BaSr3Sc2Nb2O12 (P4mm)

This crystal was modelled from Ba2ScTaO6 (P4/mmm; itself made from BaTiO3 by substitution) by replacing Ta by Nb, then replacing 75% of the Ba by Sr in an ordered pattern.

PBE: plane-wave DFT (Quantum ESPRESSO), gave the structure
PBEsol0: hybrid DFT (VASP), at the PBE geometry
MACE-MPA-0: machine-learned potential, relaxed for itself

Computing times, on virtual CPUs of a shared server
Method | k-points | One run
PBE (Quantum ESPRESSO) | 3×3×3 | 3.1 min on 4 CPUs
PBEsol0 (VASP) | 2×2×1 | not given
MACE-MPA-0 | n/a | under 1 s on 1 CPU
One run is the wall time to compute the 20-atom cell from scratch, at fixed geometry with those k-points, plus any analysis of its bands, orbitals and charges, which differs between methods.

A machine-learned potential finds that this structure, once disturbed, distorts and gains at least 12 meV per atom.

Property | Method and value
Band gap (eV) | PBE gives 0.80, PBEsol0 gives 2.79
Formation energy (eV/atom) | PBE gives −3.069, MACE-MPA-0 gives −3.178
Volume per atom (Å³) | PBE gives 13.79, MACE-MPA-0 gives 14.01

In PBE the gap is direct in this ordered cell; the valence edge is mainly O p; the conduction edge is mainly Nb d. mBJ in the program VASP has no result, as it failed a test of convergence.

At 0 K, MACE-MPA-0 finds it unstable, with imaginary vibration at the zone centre (down to 172i cm⁻¹).

data_BaSr3Sc2Nb2O12
_symmetry_space_group_name_H-M 'P4mm'
_symmetry_Int_Tables_number 99
_cell_length_a 5.784
_cell_length_b 5.784
_cell_length_c 8.242
_cell_angle_alpha 90
_cell_angle_beta 90
_cell_angle_gamma 90
loop_
_atom_site_label
_atom_site_fract_x
_atom_site_fract_y
_atom_site_fract_z
O1 0 0.5 0.2362
O2 0.2504 0.2504 0.0013
O3 0 0.5 0.7633
O4 0.2526 0.2526 0.4936
Sc1 0 0.5 0.4993
Sr1 0.5 0.5 0.2798
Sr2 0 0 0.2827
Sr3 0.5 0.5 0.7191
Ba1 0 0 0.7362
Nb1 0 0.5 0.0026